Relaxed structures: LaZrTe3

In LaZrTe3, one Zr atom in 6 was replaced by Ti, Hf or W. All runs used one cell of 30 atoms, in which the atoms and the lattice relaxed.

LaZrTe3 (C2/m), relaxed in PBEsol:
{"group": "C2/m", "cell": {"a": 15.489, "b": 4.091, "c": 11.504, "beta": 125.5}, "sites": [["La", "4i", 0.087, 0, 0.4194], ["Te", "4i", 0.0987, 0, 0.9441], ["Te", "4i", 0.1102, 0.5, 0.6659], ["Te", "4i", 0.1671, 0.5, 0.2949], ["Zr", "4i", 0.2498, 0.5, 0.1255]]}

Ti substituting for Zr in LaZrTe3 (C2/m), 1 in 6, spin-polarized, relaxed in r2SCAN:
30
Lattice="7.8884 6.3117 0.0172 -7.8884 6.3117 -0.0172 1.1745 6.3117 9.5075" pbc="T T T"
Te -2.012 8.45 0.449
Te -1.969 4.208 0.466
Te 5.877 6.278 0.466
Zr 3.097 6.255 1.178
Zr -4.791 8.472 1.161
Zr 3.096 10.52 1.181
Te 0.671 6.31 2.879
Te -7.218 8.417 2.862
Te 0.654 10.52 2.875
Te -3.984 6.32 3.15
Te 3.905 8.407 3.168
Te -3.973 10.52 3.16
La -1.418 4.208 3.987
La -1.432 8.405 3.957
La -1.432 12.634 3.957
La 2.614 10.52 5.539
La 2.591 6.306 5.566
La 2.591 14.733 5.566
Te -2.738 10.52 6.344
Te 5.165 8.447 6.376
Te 5.165 12.592 6.376
Te 0.512 8.42 6.624
Te 0.512 12.619 6.624
Te 8.39 10.52 6.678
Zr -1.907 8.414 8.306
Ti 5.948 10.52 8.342
Zr -1.907 12.626 8.306
Te 3.171 10.52 8.999
Te -4.724 12.65 9.027
Te 3.165 14.701 9.044

Ti substituting for Zr in LaZrTe3 (C2/m), 1 in 6, spin-polarized, relaxed in PBEsol:
30
Lattice="7.7291 6.1289 -0.0244 -7.7291 6.1289 0.0244 1.1011 6.1289 9.325" pbc="T T T"
Te -1.886 4.086 0.53
Te 5.814 6.071 0.453
Te -1.915 8.23 0.477
Zr 3.039 6.105 1.141
Zr -4.69 8.196 1.165
Zr 3.036 10.215 1.177
Te 0.634 6.136 2.748
Te 0.617 10.215 2.738
Te -7.095 8.165 2.772
Te -3.916 6.146 3.132
Te 3.813 8.155 3.108
Te -3.922 10.215 3.134
La -1.432 4.086 3.922
La -1.441 8.167 3.923
La -1.441 12.263 3.923
La 2.523 6.123 5.432
La 2.543 10.215 5.389
La 2.523 14.307 5.432
Te 5.028 8.218 6.229
Te -2.714 10.215 6.222
Te 5.028 12.212 6.229
Te 0.472 8.185 6.582
Te 8.152 10.215 6.589
Te 0.472 12.245 6.582
Ti 5.8 10.215 8.15
Zr -1.927 8.174 8.157
Zr -1.927 12.256 8.157
Te 3.062 10.215 8.749
Te -4.733 12.255 8.829
Te 2.996 14.304 8.805

Hf substituting for Zr in LaZrTe3 (C2/m), 1 in 6, relaxed in r2SCAN:
30
Lattice="7.9086 6.2703 0.0151 -7.9086 6.2703 -0.0151 1.1751 6.2703 9.5615" pbc="T T T"
Te -1.973 4.18 0.486
Te 5.88 6.249 0.466
Te -2.029 8.382 0.451
Zr 3.086 6.324 1.244
Zr -4.823 8.306 1.229
Zr 3.116 10.451 1.199
Te 0.661 6.273 2.886
Te -7.247 8.358 2.871
Te 0.672 10.451 2.885
Te -3.979 6.261 3.19
Te 3.93 8.369 3.205
Te -3.999 10.451 3.177
La -1.442 4.18 3.986
La -1.436 8.374 3.991
La -1.436 12.527 3.991
La 2.612 6.281 5.577
La 2.606 10.451 5.573
La 2.612 14.62 5.577
Te 5.17 8.366 6.392
Te -2.755 10.451 6.355
Te 5.17 12.535 6.392
Te 0.504 8.364 6.678
Te 8.413 10.451 6.7
Te 0.504 12.537 6.678
Hf 6.023 10.451 8.312
Zr -1.938 8.405 8.352
Zr -1.938 12.496 8.352
Te 3.253 10.451 9.082
Te -4.75 12.535 9.066
Te 3.159 14.637 9.081

Hf substituting for Zr in LaZrTe3 (C2/m), 1 in 6, relaxed in PBEsol:
30
Lattice="7.744 6.1318 -0.0253 -7.744 6.1318 0.0253 1.1022 6.1318 9.3583" pbc="T T T"
Te -1.887 4.088 0.535
Te 5.836 6.119 0.486
Te -1.908 8.188 0.512
Zr 3.034 6.156 1.172
Zr -4.71 8.151 1.197
Zr 3.043 10.22 1.156
Te 0.629 6.134 2.757
Te -7.116 8.173 2.783
Te 0.633 10.22 2.76
Te -3.92 6.127 3.145
Te 3.824 8.181 3.12
Te -3.935 10.22 3.138
La -1.438 4.088 3.932
La -1.44 8.181 3.931
La -1.44 12.258 3.931
La 2.538 6.138 5.43
La 2.54 10.22 5.426
La 2.538 14.302 5.43
Te 5.034 8.182 6.228
Te -2.724 10.22 6.236
Te 5.034 12.257 6.228
Te 0.468 8.18 6.6
Te 8.209 10.22 6.585
Te 0.468 12.259 6.6
Zr -1.943 8.199 8.198
Hf 5.828 10.22 8.16
Zr -1.943 12.24 8.198
Te 3.042 10.22 8.822
Te 2.991 14.311 8.828
Te -4.753 12.26 8.853

W substituting for Zr in LaZrTe3 (C2/m), 1 in 6, relaxed in r2SCAN:
30
Lattice="7.9201 6.2214 0.0519 -7.9201 6.2214 -0.0519 1.2206 6.2214 9.5155" pbc="T T T"
Te -2.064 4.148 0.392
Te -1.939 8.421 0.42
Te 5.981 6.096 0.472
Zr -4.717 8.561 1.038
Zr 3.203 5.956 1.09
Zr 3.127 10.369 1.31
Te -7.202 8.294 2.821
Te 0.718 6.223 2.873
Te 0.676 10.369 2.856
Te -3.962 6.302 3.125
Te 3.958 8.214 3.177
Te -3.953 10.369 3.215
La -1.408 4.148 3.913
La -1.407 8.271 3.976
La -1.407 12.467 3.976
La 2.657 10.369 5.49
La 2.606 6.184 5.612
La 2.606 14.554 5.612
Te 5.155 8.463 6.432
Te -2.692 10.369 6.355
Te 5.155 12.275 6.432
Te 0.533 8.314 6.635
Te 0.533 12.424 6.635
Te 8.346 10.369 6.755
Zr -1.857 8.116 8.221
Zr -1.857 12.622 8.221
W 5.785 10.369 8.597
Te 3.045 10.369 8.949
Te -4.616 12.47 9.04
Te 3.304 14.489 9.092

W substituting for Zr in LaZrTe3 (C2/m), 1 in 6, relaxed in PBEsol:
30
Lattice="7.7446 6.0659 0.0126 -7.7446 6.0659 -0.0126 1.1476 6.0659 9.3298" pbc="T T T"
Te -1.951 4.044 0.431
Te 5.915 5.945 0.494
Te -1.83 8.208 0.481
Zr 3.135 5.86 1.07
Zr -4.61 8.294 1.057
Zr 3.06 10.11 1.224
Te -7.05 8.085 2.744
Te 0.632 10.11 2.724
Te 0.695 6.069 2.757
Te -3.907 6.154 3.083
Te 3.837 8 3.095
Te -3.878 10.11 3.182
La -1.431 4.044 3.814
La -1.405 8.065 3.949
La -1.405 12.155 3.949
La 2.551 10.11 5.333
La 2.541 6.034 5.488
La 2.541 14.186 5.488
Te 5.021 8.262 6.253
Te -2.66 10.11 6.269
Te 5.021 11.957 6.253
Te 0.493 8.103 6.587
Te 8.094 10.11 6.638
Te 0.493 12.116 6.587
Zr -1.887 7.901 8.113
Zr -1.887 12.319 8.113
W 5.696 10.11 8.361
Te 2.963 10.11 8.719
Te -4.658 12.162 8.839
Te 3.086 14.124 8.852
